Relaxed structures: BaPd3Ga4

In BaPd3Ga4, one Ga atom in 16 was replaced by Al or Zn. All runs used one cell of 32 atoms, in which the atoms and the lattice relaxed.

BaPd3Ga4 (P4/mmm), relaxed in PBEsol:
{"group": "P4/mmm", "cell": {"a": 4.349, "c": 8.228}, "sites": [["Ba", "1a", 0, 0, 0], ["Ga", "4i", 0, 0.5, 0.3329], ["Pd", "1b", 0, 0, 0.5], ["Pd", "2h", 0.5, 0.5, 0.1736]]}

BaPd3Ga4 (P4/mmm), relaxed in HSE06:
{"group": "P4/mmm", "cell": {"a": 4.394, "c": 8.373}, "sites": [["Ba", "1a", 0, 0, 0], ["Ga", "4i", 0, 0.5, 0.3357], ["Pd", "1b", 0, 0, 0.5], ["Pd", "2h", 0.5, 0.5, 0.1801]]}

BaPd3Ga4 (P4/mmm), relaxed in HISS:
{"group": "P4/mmm", "cell": {"a": 4.386, "c": 8.363}, "sites": [["Ba", "1a", 0, 0, 0], ["Ga", "4i", 0, 0.5, 0.3372], ["Pd", "1b", 0, 0, 0.5], ["Pd", "2h", 0.5, 0.5, 0.183]]}

Al substituting for Ga in BaPd3Ga4 (P4/mmm), 1 in 16, relaxed in r2SCAN:
32
Lattice="0 8.7665 0 -8.758 0 0 4.379 4.3832 8.3231" pbc="T T T"
Ba -4.379 4.386 0.004
Ba -4.379 8.764 0.004
Pd -6.608 2.192 1.475
Pd -2.15 2.192 1.475
Pd -6.573 6.575 1.507
Pd -2.185 6.575 1.507
Ga -4.379 2.192 2.771
Al 0 2.192 2.823
Ga -6.593 4.363 2.787
Ga -2.165 4.363 2.787
Ga -4.379 6.575 2.784
Ga 0 6.575 2.814
Ga -6.593 8.787 2.787
Ga -2.165 8.787 2.787
Pd -4.379 4.385 4.134
Pd -4.379 8.765 4.134
Pd 0 4.361 4.184
Pd 0 8.788 4.184
Ga -2.202 4.379 5.53
Ga 2.202 4.379 5.53
Ga -4.379 6.575 5.521
Ga 0 6.575 5.549
Ga -2.202 8.771 5.53
Ga 2.202 8.771 5.53
Ga -4.379 10.958 5.513
Ga 0 10.958 5.569
Pd -2.196 6.575 6.826
Pd 2.196 6.575 6.826
Pd -2.201 10.958 6.84
Pd 2.201 10.958 6.84
Ba -4.379 8.783 8.309
Ba -4.379 13.133 8.309

Al substituting for Ga in BaPd3Ga4 (P4/mmm), 1 in 16, relaxed in PBEsol:
32
Lattice="0 8.6877 0 -8.6691 0 0 4.3346 4.3438 8.2583" pbc="T T T"
Ba -4.335 4.346 0.003
Ba -4.335 8.685 0.003
Pd -6.538 2.172 1.422
Pd -2.131 2.172 1.422
Pd -6.505 6.516 1.444
Pd -2.164 6.516 1.444
Ga -4.335 2.172 2.735
Ga -6.521 4.33 2.746
Ga -2.148 4.33 2.746
Ga -4.335 6.516 2.746
Ga -6.521 8.702 2.746
Ga -2.148 8.702 2.746
Al 0 2.172 2.784
Ga 0 6.516 2.772
Pd -4.335 4.346 4.106
Pd 0 4.326 4.147
Pd -4.335 8.686 4.106
Pd 0 8.706 4.147
Ga -2.177 4.34 5.507
Ga 2.177 4.34 5.507
Ga -4.335 6.516 5.495
Ga 0 6.516 5.519
Ga -2.177 8.691 5.507
Ga 2.177 8.691 5.507
Ga -4.335 10.86 5.488
Ga 0 10.86 5.539
Pd -2.174 6.516 6.822
Pd 2.174 6.516 6.822
Pd -2.178 10.86 6.834
Pd 2.178 10.86 6.834
Ba -4.335 8.703 8.245
Ba -4.335 13.016 8.245

Al substituting for Ga in BaPd3Ga4 (P4/mmm), 1 in 16, relaxed in HSE06:
32
Lattice="0 8.7803 0 -8.7654 0 0 4.3827 4.3901 8.3958" pbc="T T T"
Ba -4.383 0.001 0.002
Ba -4.383 4.389 0.002
Pd -6.619 2.195 1.508
Pd -2.147 2.195 1.508
Pd -6.576 6.585 1.523
Pd -2.19 6.585 1.523
Ga -4.383 2.195 2.806
Ga -6.594 4.378 2.815
Ga -2.171 4.378 2.815
Ga -4.383 6.585 2.816
Ga 0 6.585 2.841
Ga -6.594 8.792 2.815
Ga -2.171 8.792 2.815
Al 0 2.195 2.854
Pd -4.383 4.393 4.173
Pd 0 4.366 4.213
Pd -4.383 8.778 4.173
Pd 0 8.805 4.213
Ga -2.202 4.386 5.573
Ga 2.202 4.386 5.573
Ga -4.383 6.585 5.567
Ga 0 6.585 5.585
Ga -2.202 8.785 5.573
Ga 2.202 8.785 5.573
Ga -4.383 10.975 5.559
Ga 0 10.975 5.609
Pd -2.197 6.585 6.877
Pd 2.197 6.585 6.877
Pd -2.201 10.975 6.891
Pd 2.201 10.975 6.891
Ba -4.383 8.794 8.383
Ba -4.383 13.157 8.383

Zn substituting for Ga in BaPd3Ga4 (P4/mmm), 1 in 16, relaxed in r2SCAN:
32
Lattice="0 8.7699 0 -8.7688 0 0 4.3844 4.385 8.2985" pbc="T T T"
Ba -4.384 0.004 0.001
Ba -4.384 4.381 0.001
Pd -6.556 2.192 1.46
Pd -2.212 2.192 1.46
Pd -6.578 6.577 1.491
Pd -2.19 6.577 1.491
Ga -4.384 2.192 2.792
Zn 0 2.192 2.804
Ga -6.599 4.364 2.776
Ga -2.17 4.364 2.776
Ga -4.384 6.577 2.779
Ga 0 6.577 2.782
Ga -6.599 8.79 2.776
Ga -2.17 8.79 2.776
Pd -4.384 4.383 4.131
Pd -4.384 8.772 4.131
Pd 0 4.394 4.173
Pd 0 8.761 4.173
Ga -2.203 4.375 5.518
Ga 2.203 4.375 5.518
Ga -4.384 6.577 5.502
Ga 0 6.577 5.528
Ga -2.203 8.78 5.518
Ga 2.203 8.78 5.518
Ga -4.384 10.962 5.519
Ga 0 10.962 5.525
Pd -2.2 6.577 6.805
Pd 2.2 6.577 6.805
Pd -2.195 10.962 6.831
Pd 2.195 10.962 6.831
Ba -4.384 4.385 8.293
Ba -4.384 8.77 8.293

Zn substituting for Ga in BaPd3Ga4 (P4/mmm), 1 in 16, relaxed in PBEsol:
32
Lattice="0 8.6865 0 -8.6862 0 0 4.3431 4.3433 8.2313" pbc="T T T"
Ba -4.343 0 0.001
Ba -4.343 4.343 0.001
Pd -6.495 2.172 1.402
Pd -2.191 2.172 1.402
Pd -6.517 6.515 1.438
Pd -2.169 6.515 1.438
Ga -4.343 2.172 2.746
Ga -6.537 4.32 2.736
Ga -2.149 4.32 2.736
Ga -4.343 6.515 2.739
Ga 0 6.515 2.742
Ga -6.537 8.709 2.736
Ga -2.149 8.709 2.736
Zn 0 2.172 2.762
Pd -4.343 4.341 4.097
Pd 0 4.355 4.141
Pd -4.343 8.688 4.097
Pd 0 8.675 4.141
Ga -2.183 4.335 5.491
Ga 2.183 4.335 5.491
Ga -4.343 6.515 5.474
Ga 0 6.515 5.506
Ga -2.183 8.695 5.491
Ga 2.183 8.695 5.491
Ga -4.343 10.858 5.491
Ga 0 10.858 5.492
Pd -2.18 6.515 6.796
Pd 2.18 6.515 6.796
Pd -2.173 10.858 6.817
Pd 2.173 10.858 6.817
Ba -4.343 4.344 8.228
Ba -4.343 8.686 8.228

Zn substituting for Ga in BaPd3Ga4 (P4/mmm), 1 in 16, relaxed in HSE06:
32
Lattice="0 8.7745 0 -8.7751 0 0 4.3876 4.3872 8.3863" pbc="T T T"
Ba -4.388 0.006 0.001
Ba -4.388 4.382 0.001
Pd -6.549 2.194 1.48
Pd -2.227 2.194 1.48
Pd -6.584 6.581 1.513
Pd -2.192 6.581 1.513
Ga -4.388 2.194 2.836
Zn 0 2.194 2.835
Ga -6.603 4.368 2.811
Ga -2.172 4.368 2.811
Ga -4.388 6.581 2.814
Ga 0 6.581 2.816
Ga -6.603 8.793 2.811
Ga -2.172 8.793 2.811
Pd -4.388 4.387 4.174
Pd 0 4.399 4.222
Pd -4.388 8.775 4.174
Pd 0 8.763 4.222
Ga -2.206 4.377 5.571
Ga 2.206 4.377 5.571
Ga -4.388 6.581 5.553
Ga 0 6.581 5.585
Ga -2.206 8.785 5.571
Ga 2.206 8.785 5.571
Ga -4.388 10.968 5.572
Ga 0 10.968 5.585
Pd -2.203 6.581 6.866
Pd 2.203 6.581 6.866
Pd -2.198 10.968 6.896
Pd 2.198 10.968 6.896
Ba -4.388 4.385 8.376
Ba -4.388 8.777 8.376

Zn substituting for Ga in BaPd3Ga4 (P4/mmm), 1 in 16, relaxed in HISS:
32
Lattice="0 8.7642 0 -8.7599 0 0 4.3799 4.3821 8.3775" pbc="T T T"
Ba -4.38 0.01 0
Ba -4.38 4.372 0
Pd -6.535 2.191 1.503
Pd -2.225 2.191 1.503
Pd -6.572 6.573 1.531
Pd -2.188 6.573 1.531
Ga -4.38 2.191 2.85
Zn 0 2.191 2.844
Ga -6.592 4.366 2.82
Ga -2.168 4.366 2.82
Ga -4.38 6.573 2.821
Ga 0 6.573 2.825
Ga -6.592 8.781 2.82
Ga -2.168 8.781 2.82
Pd -4.38 4.383 4.17
Pd 0 4.391 4.217
Pd -4.38 8.764 4.17
Pd 0 8.755 4.217
Ga -4.38 6.573 5.533
Ga -2.201 4.368 5.554
Ga 2.201 4.368 5.554
Ga 0 6.573 5.562
Ga -2.201 8.778 5.554
Ga 2.201 8.778 5.554
Ga -4.38 10.955 5.557
Ga 0 10.955 5.57
Pd -2.199 6.573 6.832
Pd 2.199 6.573 6.832
Pd -2.194 10.955 6.871
Pd 2.194 10.955 6.871
Ba -4.38 4.381 8.366
Ba -4.38 8.765 8.366
